Ag2Cu2SeTe (P4mm)

This crystal was derived from Na2Cu2SeTe (P4mm; itself made from NaCuTe by substitution) by replacing Na by Ag.

The geometry is from r2SCAN (VASP, 520 eV cutoff) under symmetry constraints. Values from PBEsol (VASP), the machine-learned potential PET-OMAD-S and WC (GPAW) follow a separate relaxation.

Computing times, on virtual CPUs of a shared Intel Xeon server
Method | k-points | One run
r2SCAN (VASP) | 9×9×5 | not given
r2SCAN (GPAW) | 9×9×5 | 2.1 min on 4 CPUs
PBEsol (VASP) | 9×9×5 | not given
WC (GPAW) | 9×9×5 | 82 s on 2 CPUs
r2SCAN+rVV10 (VASP) | 9×9×5 | not given
HSE06 (VASP) | 5×5×3 | not given
PET-OMAD-S | n/a | under 1 s on 1 CPU
One run is the wall time to compute the 6-atom cell from scratch, at fixed geometry with those k-points, plus any analysis of its bands, orbitals and charges, which differs between methods.

A machine-learned potential finds that this structure, once disturbed, distorts and gains at least 11 meV per atom. The density of states is a broadened average over interpolated bands, and can be 20% or more from the value at the Fermi level itself.

{"space_group": "P4mm (No. 99)", "abc_angstrom": [4.262, 4.262, 6.25], "angles": [90, 90, 90], "sites": [["Ag", "1b", 0.5, 0.5, 0.2051], ["Ag", "1a", 0, 0, 0.7863], ["Cu", "2c", 0, 0.5, 0.5126], ["Se", "1b", 0.5, 0.5, 0.7475], ["Te", "1a", 0, 0, 0.2359]]}

At 0 K, PBEsol finds no imaginary vibration at the zone centre, though PET-OMAD-S finds it unstable, with imaginary vibration in a supercell of 48 atoms (down to 27i cm⁻¹).

Property | r2SCAN | PBEsol | PET-OMAD-S | WC
Formation energy (eV/atom) | −0.058 | −0.014 | −0.003 | −0.011
Volume per atom (Å³) | 18.92 | 18.09 | 18.13 | 18.21
Bulk modulus (GPa) | n/a | 85 | 74 | n/a
Density of states at E_F (states/eV per atom) | 0.07 | 0.13 | n/a | 0.14
Shear modulus (GPa) | n/a | 13 | 7 | n/a
Debye temperature from elasticity (K) | n/a | 159 | 116 | n/a
Highest phonon at Γ (cm⁻¹) | n/a | 166 | 161 | n/a

It has no band gap in r2SCAN.